Crystal record: VWCN (R3m)

The starting structure is that of TaNbCN (R3m), with Nb replaced by V and Ta replaced by W.

Method
Structure relaxed by PBE in the program VASP. Relaxed separately: the machine-learned potential PET-OMAD-S.

Computing times, on virtual CPUs of a shared server
Method | k-points | One run
PBE (VASP) | 14×14×14 | 72 s on 1 CPU
r2SCAN+rVV10 (VASP) | 14×14×14 | 7 min on 2 CPUs
PET-OMAD-S | n/a | under 1 s on 1 CPU
One run is the wall time to compute the 4-atom cell from scratch, at fixed geometry with those k-points, plus any analysis of its bands, orbitals and charges, which differs between methods.

The formation energy's elemental references include diamond-cubic C. The plasma energy is the unscreened one, from the bands' slopes on the Fermi surface, which was sampled on a fine grid of its own, and not on the k-mesh. It is not the plasmon's energy, which is shifted by transitions between bands. Among metals that have been measured, Drude fits to optical data mostly come within 10% of such values for simple and noble metals. They are up to about 40% lower for transition metals and their compounds, and lower still for strongly correlated ones. The mean over directions is a root mean square, and can be far from the value in any one direction: here the values in the basal plane and along c differ by a factor of up to 2.3. Spin-orbit coupling can matter with W: in tests on metals with 5d elements, it lowered the plasma energy by 5% typically and 17% at most. The product ρλ of resistivity and mean free path follows from the Fermi surface alone, which was sampled on a fine grid of its own, and not on the k-mesh. It assumes one mean free path λ for all electrons, and gives neither ρ nor λ by itself. The smaller it is, the less resistivity a thin film's or wire's surfaces add. As a guide to real films it is rough: among metals that have been measured, fits to resistivity against thickness match it for some, and are larger for most, at times tenfold. The mean over directions is a harmonic one, and can be far from the value in any one direction: here the values in the basal plane and along c differ by a factor of up to 4.1. Spin-orbit coupling can matter with W: in tests on W and Pt, it raised ρλ by 10 to 25%.

Structure
The crystal is trigonal (R3m). Its primitive cell in POSCAR format:
VWCN
1.0
-1.5189 2.6308 0
1.5189 2.6308 0
-1.5189 -0.8769 -4.9668
C N V W
1 1 1 1
Direct
0.0061 0.9878 0.9818
0.5031 0.9939 0.4908
0.7348 0.5304 0.7955
0.256 0.4879 0.2319

Properties
Property | Method and value
Formation energy (eV/atom) | PBE gives −0.342
Volume per atom (Å³) | PBE gives 9.92, PET-OMAD-S gives 9.52
Drude plasma energy (mean over directions), in eV | PBE gives 5.10
Resistivity times mean free path, ρλ (mean over directions), in 10⁻¹⁶ Ω m² | PBE gives 9.3

It has no band gap in PBE, and the states at the Fermi level are mainly V d and W d.

Stability
At 0 K, PET-OMAD-S finds it unstable, with imaginary vibration in a supercell of 32 atoms (down to 31i cm⁻¹).